Relaxed structures: Ag3BiSe4

The Ag and Bi atoms of Ag3BiSe4 were arranged in different patterns on the sites that they share. All patterns used one cell of 16 atoms with 8 of these sites, and the atoms and the lattice relaxed.

Ag3BiSe4 (Fmm2), relaxed in r2SCAN (VASP):
{"group": "Fmm2", "cell": {"a": 8.622, "b": 8.634, "c": 12.16}, "sites": [["Ag", "4a", 0, 0, 0.5], ["Ag", "8b", 0.25, 0.25, 0.2499], ["Bi", "4a", 0, 0, 0.9999], ["Se", "8c", 0, 0.2434, 0.371], ["Se", "8d", 0.2435, 0, 0.6291]]}

Ag3BiSe4 (Fmm2), relaxed in PBEsol (VASP):
{"group": "Fmm2", "cell": {"a": 8.542, "b": 8.544, "c": 11.986}, "sites": [["Ag", "4a", 0, 0, 0.5], ["Ag", "8b", 0.25, 0.25, 0.25], ["Bi", "4a", 0, 0, 0], ["Se", "8c", 0, 0.2386, 0.3689], ["Se", "8d", 0.2387, 0, 0.6311]]}

Ag3BiSe4 (Pmm2), relaxed in r2SCAN (VASP):
{"group": "Pmm2", "cell": {"a": 4.379, "b": 8.682, "c": 5.973}, "sites": [["Ag", "1d", 0.5, 0.5, 0.4811], ["Ag", "2g", 0, 0.2663, 0.9988], ["Bi", "1c", 0.5, 0, 0.5166], ["Se", "1a", 0, 0, 0.2172], ["Se", "1b", 0, 0.5, 0.259], ["Se", "2h", 0.5, 0.2676, 0.7643]]}

Ag3BiSe4 (Pmm2), relaxed in PBEsol (VASP):
{"group": "Pmm2", "cell": {"a": 4.328, "b": 8.591, "c": 5.897}, "sites": [["Ag", "1d", 0.5, 0.5, 0.4799], ["Ag", "2g", 0, 0.2644, 0.9989], ["Bi", "1c", 0.5, 0, 0.5188], ["Se", "1a", 0, 0, 0.2121], ["Se", "1b", 0, 0.5, 0.2578], ["Se", "2h", 0.5, 0.272, 0.7668]]}

Ag3BiSe4 (Amm2), relaxed in r2SCAN (VASP):
{"group": "Amm2", "cell": {"a": 4.182, "b": 8.608, "c": 11.623}, "sites": [["Ag", "2b", 0.5, 0, 0.9303], ["Ag", "4d", 0, 0.1897, 0.2554], ["Bi", "2b", 0.5, 0, 0.5904], ["Se", "2a", 0, 0, 0.4316], ["Se", "2a", 0, 0, 0.7958], ["Se", "4e", 0.5, 0.1693, 0.1205]]}

Ag3BiSe4 (Amm2), relaxed in PBEsol (VASP):
{"group": "Amm2", "cell": {"a": 4.165, "b": 8.497, "c": 11.442}, "sites": [["Ag", "2b", 0.5, 0, 0.9291], ["Ag", "4d", 0, 0.1916, 0.2543], ["Bi", "2b", 0.5, 0, 0.5907], ["Se", "2a", 0, 0, 0.4297], ["Se", "2a", 0, 0, 0.7974], ["Se", "4e", 0.5, 0.1655, 0.1222]]}

Ag3BiSe4 (Pc), relaxed in PBEsol (VASP):
{"group": "Pc", "cell": {"a": 7.349, "b": 8.61, "c": 7.296, "beta": 109.91}, "sites": [["Ag", "2a", 0.0462, 0.123, 0.0216], ["Ag", "2a", 0.4804, 0.3606, 0.9952], ["Ag", "2a", 0.9884, 0.3971, 0.5073], ["Bi", "2a", 0.4926, 0.1273, 0.4756], ["Se", "2a", 0.0976, 0.1422, 0.3881], ["Se", "2a", 0.1163, 0.3736, 0.874], ["Se", "2a", 0.6156, 0.3979, 0.3665], ["Se", "2a", 0.6629, 0.1547, 0.8718]]}
